Computed properties of SnGe3Br8 (P-6m2)

SnGe3Br8 was built from SnGe3I8 (P-6m2; itself made from GeI2 by substitution) by replacing I by Br.

Method
We optimised the atoms and lattice with plane-wave rev-vdW-DF2 in VASP, keeping the symmetry. We then ran the hybrid HSE06@PBE (GPAW) and r2SCAN+rVV10 (VASP) on the result.

Computing times, on virtual CPUs of a shared server
Method | k-points | One run
rev-vdW-DF2 (VASP) | 8×8×1 | not given
r2SCAN+rVV10 (VASP) | 8×8×1 | not given
HSE06@PBE (GPAW) | 4×4×1 | 1.7 min on 4 CPUs
One run is the wall time to compute the 12-atom cell from scratch, at fixed geometry with those k-points, plus any analysis of its bands, orbitals and charges, which differs between methods.

A machine-learned potential finds that this structure, once disturbed, distorts and gains at least 6 meV per atom. The HSE06@PBE k-mesh misses a band edge, which was reached by a step of 0.49 eV along the rev-vdW-DF2 bands. The formation energy's elemental references include the Br2 molecule. In rev-vdW-DF2, the valence edge lies off the points of symmetry and was only roughly located, which at times puts the hole mass 10% or more off.

Structure
{"space_group": "P-6m2 (No. 187)", "abc_angstrom": [3.922, 3.922, 29.459], "angles": [90, 90, 120], "sites": [["Ge", "2i", 0.6667, 0.3333, 0.2523], ["Ge", "1f", 0.6667, 0.3333, 0.5], ["Sn", "1e", 0.6667, 0.3333, 0], ["Br", "2g", 0, 0, 0.0663], ["Br", "2g", 0, 0, 0.1923], ["Br", "2g", 0, 0, 0.3123], ["Br", "2g", 0, 0, 0.44]]}

Sn has 6 Br at 2.99 Å; Ge has 6 Br at 2.87 Å.

Properties
Band gap (eV): rev-vdW-DF2 gives 1.65, HSE06@PBE gives 2.32, r2SCAN+rVV10 gives 1.80
Formation energy (eV/atom): rev-vdW-DF2 gives −0.735
Volume per atom (Å³): rev-vdW-DF2 gives 32.70
Harmonic-mean electron mass (m_e): rev-vdW-DF2 gives 1.099
Harmonic-mean hole mass (m_e): rev-vdW-DF2 gives 1.71

In rev-vdW-DF2 the gap is indirect; the valence edge is mainly Br p and Sn s; the conduction edge is mainly Sn p and Br p.